Relaxed structures: BaPtZn

Films of BaPtZn with (11-20) faces were cut to different thicknesses. Each has the bulk's composition, and bare surfaces. The in-plane lattice was held at the bulk's, and all atoms relaxed.

BaPtZn (P-6m2), relaxed in PBEsol:
{"group": "P-6m2", "cell": {"a": 4.391, "c": 4.508}, "sites": [["Ba", "1a", 0, 0, 0], ["Pt", "1d", "1/3", "2/3", 0.5], ["Zn", "1f", "2/3", "1/3", 0.5]]}

BaPtZn (P-6m2), relaxed in r2SCAN+SOC:
{"group": "P-6m2", "cell": {"a": 4.41, "c": 4.641}, "sites": [["Ba", "1a", 0, 0, 0], ["Pt", "1d", "1/3", "2/3", 0.5], ["Zn", "1f", "2/3", "1/3", 0.5]]}

The (11-20) surface of BaPtZn (P-6m2), 4.4 Å film, relaxed in r2SCAN:
6
Lattice="4.6268 0 0 0 7.6557 0 0 0 15.1925" pbc="T T F"
Zn 2.313 7.019 6.048
Ba 0 3.189 6.544
Pt 2.313 1.276 7.597
Pt 2.313 5.104 7.595
Ba 0 7.017 8.649
Zn 2.313 3.191 9.144

The (11-20) surface of BaPtZn (P-6m2), 4.4 Å film, relaxed in PBEsol:
6
Lattice="4.5082 0 0 0 7.6048 0 0 0 15.1925" pbc="T T F"
Zn 2.254 6.972 6.039
Ba 0 3.168 6.565
Pt 2.254 1.268 7.597
Pt 2.254 5.07 7.595
Ba 0 6.97 8.627
Zn 2.254 3.17 9.154

The (11-20) surface of BaPtZn (P-6m2), 4.4 Å film, relaxed in r2SCAN+SOC:
6
Lattice="4.6413 0 0 0 7.6383 0 0 0 15.1925" pbc="T T F"
Zn 2.321 7.002 6.057
Ba 0 3.182 6.542
Pt 2.321 1.273 7.596
Pt 2.321 5.092 7.596
Ba 0 7.002 8.65
Zn 2.321 3.183 9.135

The (11-20) surface of BaPtZn (P-6m2), 8.8 Å film, relaxed in r2SCAN:
12
Lattice="4.6268 0 0 0 7.6557 0 0 0 19.5775" pbc="T T F"
Zn 2.313 6.536 6.426
Ba 0 3.632 6.476
Pt 2.313 1.357 6.777
Pt 2.313 5.048 8.463
Ba 0 0.015 8.56
Zn 2.313 2.55 8.95
Zn 2.313 6.378 10.628
Ba 0 3.843 11.017
Pt 2.313 1.22 11.114
Pt 2.313 5.185 12.801
Ba 0 7.46 13.101
Zn 2.313 2.708 13.151

The (11-20) surface of BaPtZn (P-6m2), 8.8 Å film, relaxed in PBEsol:
12
Lattice="4.5082 0 0 0 7.6048 0 0 0 19.5775" pbc="T T F"
Zn 2.254 6.504 6.424
Ba 0 3.607 6.521
Pt 2.254 1.363 6.796
Pt 2.254 5.003 8.443
Ba 0 0.01 8.562
Zn 2.254 2.524 8.978
Zn 2.254 6.327 10.6
Ba 0 3.812 11.015
Pt 2.254 1.201 11.135
Pt 2.254 5.166 12.781
Ba 0 7.41 13.057
Zn 2.254 2.701 13.154

The (11-20) surface of BaPtZn (P-6m2), 8.8 Å film, relaxed in r2SCAN+SOC:
12
Lattice="4.6413 0 0 0 7.6383 0 0 0 19.5775" pbc="T T F"
Zn 2.321 6.531 6.443
Ba 0 3.62 6.469
Pt 2.321 1.364 6.789
Pt 2.321 5.028 8.457
Ba 0 0.012 8.565
Zn 2.321 2.54 8.964
Zn 2.321 6.359 10.613
Ba 0 3.831 11.012
Pt 2.321 1.209 11.121
Pt 2.321 5.183 12.788
Zn 2.321 2.712 13.134
Ba 0 7.439 13.109

The (11-20) surface of BaPtZn (P-6m2), 13.2 Å film, relaxed in r2SCAN:
18
Lattice="4.6268 0 0 0 7.6557 0 0 0 23.9625" pbc="T T F"
Ba 0 3.626 6.439
Zn 2.313 6.517 6.453
Pt 2.313 1.339 6.725
Pt 2.313 5.111 8.544
Ba 0 0.02 8.59
Zn 2.313 2.603 8.83
Zn 2.313 6.346 10.783
Ba 0 3.823 10.921
Pt 2.313 1.238 10.953
Pt 2.313 5.065 13.01
Ba 0 7.651 13.042
Zn 2.313 2.518 13.179
Zn 2.313 6.431 15.133
Pt 2.313 1.283 15.419
Ba 0 3.848 15.373
Pt 2.313 5.167 17.237
Zn 2.313 2.69 17.51
Ba 0 7.454 17.523

The (11-20) surface of BaPtZn (P-6m2), 13.2 Å film, relaxed in PBEsol:
18
Lattice="4.5082 0 0 0 7.6048 0 0 0 23.9625" pbc="T T F"
Ba 0 3.614 6.51
Zn 2.254 6.489 6.463
Pt 2.254 1.349 6.756
Pt 2.254 5.074 8.539
Ba 0 0.023 8.615
Zn 2.254 2.583 8.869
Zn 2.254 6.287 10.777
Ba 0 3.784 10.94
Pt 2.254 1.216 10.971
Pt 2.254 5.018 12.991
Ba 0 7.586 13.023
Zn 2.254 2.485 13.186
Zn 2.254 6.386 15.094
Ba 0 3.826 15.348
Pt 2.254 1.272 15.423
Pt 2.254 5.151 17.207
Zn 2.254 2.687 17.5
Ba 0 7.416 17.452

The (11-20) surface of BaPtZn (P-6m2), 13.2 Å film, relaxed in r2SCAN+SOC:
18
Lattice="4.6413 0 0 0 7.6383 0 0 0 23.9625" pbc="T T F"
Ba 0 3.615 6.442
Zn 2.321 6.508 6.471
Pt 2.321 1.34 6.739
Pt 2.321 5.1 8.548
Ba 0 0.018 8.6
Zn 2.321 2.601 8.841
Zn 2.321 6.327 10.784
Ba 0 3.814 10.924
Pt 2.321 1.231 10.955
Pt 2.321 5.05 13.007
Ba 0 7.633 13.039
Zn 2.321 2.507 13.178
Zn 2.321 6.42 15.122
Pt 2.321 1.281 15.415
Ba 0 3.837 15.363
Pt 2.321 5.159 17.224
Zn 2.321 2.689 17.492
Ba 0 7.434 17.521

The (11-20) surface of BaPtZn (P-6m2), 17.5 Å film, relaxed in r2SCAN:
24
Lattice="4.6268 0 0 0 7.6557 0 0 0 28.3475" pbc="T T F"
Ba 0 3.602 6.414
Zn 2.313 6.487 6.436
Pt 2.313 1.312 6.717
Pt 2.313 5.1 8.543
Ba 0 0.008 8.574
Zn 2.313 2.592 8.812
Zn 2.313 6.352 10.775
Pt 2.313 1.238 10.941
Ba 0 3.851 10.894
Pt 2.313 5.139 13.041
Ba 0 0.012 13.053
Zn 2.313 2.586 13.095
Pt 2.313 1.311 15.306
Ba 0 3.84 15.295
Zn 2.313 6.414 15.252
Pt 2.313 5.066 17.407
Ba 0 0.023 17.454
Zn 2.313 2.524 17.572
Zn 2.313 6.42 19.535
Pt 2.313 1.272 19.804
Ba 0 3.836 19.774
Pt 2.313 5.14 21.631
Zn 2.313 2.659 21.912
Ba 0 7.43 21.933

The (11-20) surface of BaPtZn (P-6m2), 17.5 Å film, relaxed in PBEsol:
24
Lattice="4.5082 0 0 0 7.6048 0 0 0 28.3475" pbc="T T F"
Ba 0 3.597 6.505
Zn 2.254 6.467 6.468
Pt 2.254 1.328 6.766
Ba 0 0.015 8.618
Pt 2.254 5.066 8.557
Zn 2.254 2.576 8.869
Zn 2.254 6.293 10.789
Ba 0 3.814 10.93
Pt 2.254 1.212 10.971
Pt 2.254 5.095 13.044
Ba 0 0.002 13.061
Zn 2.254 2.559 13.108
Zn 2.254 6.361 15.24
Pt 2.254 1.293 15.304
Ba 0 3.804 15.287
Ba 0 0.012 17.417
Pt 2.254 5.014 17.376
Zn 2.254 2.49 17.559
Zn 2.254 6.379 19.478
Ba 0 3.818 19.729
Pt 2.254 1.264 19.791
Pt 2.254 5.13 21.582
Ba 0 7.399 21.842
Zn 2.254 2.665 21.879

The (11-20) surface of BaPtZn (P-6m2), 17.5 Å film, relaxed in r2SCAN+SOC:
24
Lattice="4.6413 0 0 0 7.6383 0 0 0 28.3475" pbc="T T F"
Ba 0 3.598 6.425
Zn 2.321 6.485 6.457
Pt 2.321 1.32 6.73
Pt 2.321 5.089 8.548
Ba 0 0.008 8.588
Zn 2.321 2.589 8.828
Zn 2.321 6.329 10.781
Pt 2.321 1.228 10.947
Ba 0 3.838 10.901
Pt 2.321 5.123 13.046
Ba 0 0.008 13.054
Zn 2.321 2.577 13.095
Pt 2.321 1.304 15.302
Ba 0 3.827 15.293
Zn 2.321 6.396 15.252
Ba 0 0.019 17.446
Pt 2.321 5.048 17.401
Zn 2.321 2.51 17.567
Zn 2.321 6.408 19.52
Pt 2.321 1.27 19.8
Ba 0 3.827 19.76
Pt 2.321 5.139 21.617
Zn 2.321 2.666 21.89
Ba 0 7.417 21.923
